LaYRu4P4 (C2/m)

The starting structure is that of YRu2P2 (I4/mmm), with half of the Y replaced by La in one ordered arrangement.

How was it computed?
The geometry is from PBE (VASP, 450 eV cutoff) under symmetry constraints. Values from the machine-learned potential MACE-MPA-0 follow a separate relaxation.

Computing times, on virtual CPUs of a shared server
Method | k-points | One run
PBE (VASP) | 9×9×5 | 3 min on 6 CPUs
MS2 (VASP) | 9×9×5 | 5.1 min on 8 CPUs
MACE-MPA-0 | n/a | under 1 s on 1 CPU
One run is the wall time to compute the 10-atom cell from scratch, at fixed geometry with those k-points, plus any analysis of its bands, orbitals and charges, which differs between methods.

The density of states is a broadened average over interpolated bands, and can be 20% or more from the value at the Fermi level itself. The formation energy's elemental references include orthorhombic P.

Where are the atoms?
The crystal is monoclinic (C2/m). Its primitive cell in extended XYZ format, in Å:
10
Lattice="5.3549 -2.036 0.0514 5.3549 2.036 0.0514 -3.1748 0 7.5025" pbc="T T T"
P 4.163 0 6.171
P 1.786 0 5.169
P 5.749 0 2.436
P 3.372 0 1.434
Y -1.587 0 3.751
Ru -0.119 0 6.57
Ru 6.028 0 4.747
Ru 1.507 0 2.858
Ru 7.654 0 1.035
La 0 0 0

What does the calculation predict?
Property | PBE | MACE-MPA-0
Formation energy (eV/atom) | −1.027 | −1.039
Volume per atom (Å³) | 16.43 | 16.47
Bulk modulus (GPa) | n/a | 132
Density of states at E_F (states/eV per atom) | 0.41 | n/a

It has no band gap in PBE, and the states at the Fermi level are mainly Ru d.

What is known of its stability?
At 0 K, MACE-MPA-0 finds no imaginary vibration in a supercell of 80 atoms.